Relaxed structures: Pt3Ag

Films of Pt3Ag with (11-20) faces were cut to different thicknesses. Each has the bulk's composition, and bare surfaces. Indices refer to the conventional cell of the ordered crystal (R-3m). On the cubic axes of the simpler crystal in which Ag and Pt aren't told apart, (11-20) is of the type {110}. The in-plane lattice was held at the bulk's, and all atoms relaxed.

Pt3Ag (R-3m), relaxed in r2SCAN:
{"group": "R-3m", "cell": {"a": 2.766, "c": 28.352}, "sites": [["Ag", "3b", 0, 0, 0.5], ["Pt", "3a", 0, 0, 0], ["Pt", "6c", 0, 0, 0.251]]}

Pt3Ag (R-3m), relaxed in PBEsol:
{"group": "R-3m", "cell": {"a": 2.754, "c": 28.0}, "sites": [["Ag", "3b", 0, 0, 0.5], ["Pt", "3a", 0, 0, 0], ["Pt", "6c", 0, 0, 0.2509]]}

The (11-20) surface of Pt3Ag (R-3m), 4.1 Å film, relaxed in r2SCAN:
12
Lattice="9.5845 0.0191 0 -0.8075 4.722 0 0 0 15.757" pbc="T T F"
Ag 4.792 0.01 6.424
Pt 2.045 1.371 6.613
Pt -0.404 2.361 6.588
Pt 6.732 3.37 6.613
Pt 0 0 7.879
Pt 7.007 0.975 7.879
Ag 4.389 2.371 7.879
Pt 1.77 3.766 7.879
Pt 2.045 1.371 9.144
Pt 6.732 3.37 9.144
Pt -0.404 2.361 9.169
Ag 4.792 0.01 9.333

The (11-20) surface of Pt3Ag (R-3m), 4.1 Å film, relaxed in PBEsol:
12
Lattice="9.4677 0.0062 0 -0.804 4.7013 0 0 0 15.757" pbc="T T F"
Ag 4.734 0.003 6.45
Pt 2.028 1.309 6.609
Pt -0.402 2.351 6.587
Pt 6.636 3.398 6.609
Pt 0 0 7.879
Pt 6.922 1.018 7.879
Ag 4.332 2.354 7.879
Pt 1.742 3.689 7.879
Pt 2.028 1.309 9.148
Pt 6.636 3.398 9.148
Pt -0.402 2.351 9.17
Ag 4.734 0.003 9.307

The (11-20) surface of Pt3Ag (R-3m), 5.5 Å film, relaxed in r2SCAN:
16
Lattice="9.5845 0.0191 0 -0.8075 4.722 0 0 0 17.1355" pbc="T T F"
Ag 4.792 0.01 6.398
Pt 2.106 1.281 6.604
Pt 6.671 3.46 6.604
Pt -0.404 2.361 6.686
Pt 0 0 7.498
Pt 7.021 1.09 7.832
Ag 4.389 2.371 7.787
Pt 1.756 3.651 7.832
Ag 4.792 0.01 9.348
Pt 2.16 1.29 9.304
Pt 6.617 3.451 9.304
Pt -0.404 2.361 9.638
Pt 0 0 10.45
Pt 7.075 1.099 10.532
Pt 1.702 3.642 10.532
Ag 4.389 2.371 10.738

The (11-20) surface of Pt3Ag (R-3m), 5.5 Å film, relaxed in PBEsol:
16
Lattice="9.4677 0.0062 0 -0.804 4.7013 0 0 0 17.1355" pbc="T T F"
Ag 4.734 0.003 6.439
Pt 2.077 1.227 6.63
Pt -0.402 2.351 6.613
Pt 6.587 3.481 6.63
Pt 0 0 7.764
Pt 6.949 1.121 7.797
Ag 4.332 2.354 7.804
Pt 1.715 3.587 7.797
Ag 4.734 0.003 9.332
Pt 2.117 1.236 9.339
Pt 6.547 3.472 9.339
Pt -0.402 2.351 9.371
Pt 0 0 10.523
Pt 6.989 1.13 10.505
Pt 1.675 3.577 10.505
Ag 4.332 2.354 10.696

The (11-20) surface of Pt3Ag (R-3m), 6.9 Å film, relaxed in r2SCAN:
20
Lattice="9.5845 0.0191 0 -0.8075 4.722 0 0 0 18.514" pbc="T T F"
Ag 4.792 0.01 6.368
Pt 2.099 1.255 6.667
Pt -0.404 2.361 6.682
Pt 6.678 3.486 6.667
Ag 4.389 2.371 7.741
Pt 0 0 7.755
Pt 6.99 1.088 7.817
Pt 1.787 3.653 7.817
Ag 4.792 0.01 9.257
Pt 2.155 1.275 9.257
Pt -0.404 2.361 9.257
Pt 6.622 3.466 9.257
Pt 6.99 1.088 10.697
Pt 1.787 3.653 10.697
Pt 0 0 10.759
Ag 4.389 2.371 10.773
Pt 2.099 1.255 11.847
Pt -0.404 2.361 11.832
Pt 6.678 3.486 11.847
Ag 4.792 0.01 12.146

The (11-20) surface of Pt3Ag (R-3m), 6.9 Å film, relaxed in PBEsol:
20
Lattice="9.4677 0.0062 0 -0.804 4.7013 0 0 0 18.514" pbc="T T F"
Ag 4.734 0.003 6.406
Pt 2.071 1.238 6.667
Pt -0.402 2.351 6.669
Pt 6.593 3.469 6.667
Pt 0 0 7.8
Pt 6.911 1.09 7.822
Ag 4.332 2.354 7.763
Pt 1.752 3.618 7.822
Ag 4.734 0.003 9.257
Pt 2.134 1.251 9.257
Pt -0.402 2.351 9.257
Pt 6.529 3.457 9.257
Pt 0 0 10.714
Pt 6.911 1.09 10.692
Pt 1.752 3.618 10.692
Ag 4.332 2.354 10.751
Pt 2.071 1.238 11.847
Pt -0.402 2.351 11.845
Pt 6.593 3.469 11.847
Ag 4.734 0.003 12.108

The (11-20) surface of Pt3Ag (R-3m), 8.3 Å film, relaxed in r2SCAN:
24
Lattice="9.5845 0.0191 0 -0.8075 4.722 0 0 0 19.8925" pbc="T T F"
Ag 4.792 0.01 6.334
Pt 2.073 1.249 6.645
Pt 6.704 3.492 6.645
Pt -0.404 2.361 6.662
Ag 4.389 2.371 7.684
Pt 0 0 7.833
Pt 7.009 1.098 7.858
Pt 1.768 3.643 7.858
Ag 4.792 0.01 9.22
Pt 2.188 1.281 9.264
Pt -0.404 2.361 9.305
Pt 6.589 3.46 9.264
Pt 0 0 10.588
Pt 6.993 1.099 10.629
Pt 1.784 3.642 10.629
Ag 4.389 2.371 10.672
Pt 2.172 1.282 12.034
Pt 6.605 3.459 12.034
Pt -0.404 2.361 12.059
Ag 4.792 0.01 12.208
Pt 0 0 13.23
Pt 7.108 1.131 13.248
Pt 1.669 3.61 13.248
Ag 4.389 2.371 13.559

The (11-20) surface of Pt3Ag (R-3m), 8.3 Å film, relaxed in PBEsol:
24
Lattice="9.4677 0.0062 0 -0.804 4.7013 0 0 0 19.8925" pbc="T T F"
Ag 4.734 0.003 6.384
Pt 2.055 1.226 6.65
Pt 6.608 3.481 6.65
Pt -0.402 2.351 6.656
Ag 4.332 2.354 7.724
Pt 0 0 7.843
Pt 6.928 1.106 7.851
Pt 1.736 3.602 7.851
Ag 4.734 0.003 9.228
Pt 2.157 1.248 9.276
Pt -0.402 2.351 9.304
Pt 6.507 3.459 9.276
Pt 0 0 10.588
Pt 6.909 1.109 10.616
Pt 1.755 3.599 10.616
Ag 4.332 2.354 10.665
Pt 2.138 1.251 12.041
Pt -0.402 2.351 12.049
Pt 6.526 3.456 12.041
Ag 4.734 0.003 12.168
Pt 0 0 13.236
Pt 7.01 1.131 13.243
Pt 1.653 3.577 13.243
Ag 4.332 2.354 13.508
